Relaxed structures: Mg4As2O9

The Mg and As atoms of Mg4As2O9 were arranged in different patterns on the sites that they share. All patterns used one cell of 30 atoms with 12 of these sites, and the atoms and the lattice relaxed.

Mg4As2O9 (P-3c1), P-3c1 order with 50% unlike pairs, relaxed in PBE:
{"group": "P-3c1", "cell": {"a": 5.068, "c": 13.712}, "sites": [["As", "4c", 0, 0, 0.1478], ["Mg", "4d", "1/3", "2/3", 0.0221], ["Mg", "4d", "1/3", "2/3", 0.3118], ["O", "6f", 0, 0.2766, 0.25], ["O", "12g", 0.0287, 0.3314, 0.9107]]}

Mg4As2O9 (P-3c1), P-3c1 order with 67% unlike pairs, relaxed in PBE:
{"group": "P-3c1", "cell": {"a": 5.115, "c": 13.554}, "sites": [["As", "4d", "1/3", "2/3", 0.329], ["Mg", "4c", 0, 0, 0.1471], ["Mg", "4d", "1/3", "2/3", 0.0334], ["O", "6f", 0, 0.3381, 0.25], ["O", "12g", 0.0534, 0.377, 0.9095]]}

Mg4As2O9 (P-3), P-3 order with 25% unlike pairs, relaxed in PBE:
{"group": "P-3", "cell": {"a": 5.044, "c": 16.915}, "sites": [["As", "2d", "1/3", "2/3", 0.1064], ["As", "2d", "1/3", "2/3", 0.7691], ["Mg", "2c", 0, 0, 0.2016], ["Mg", "2c", 0, 0, 0.3709], ["Mg", "2d", "1/3", "2/3", 0.3377], ["Mg", "2d", "1/3", "2/3", 0.5138], ["O", "6g", 0.0125, 0.3721, 0.8492], ["O", "6g", 0.036, 0.6662, 0.425], ["O", "6g", 0.038, 0.6999, 0.7215]]}
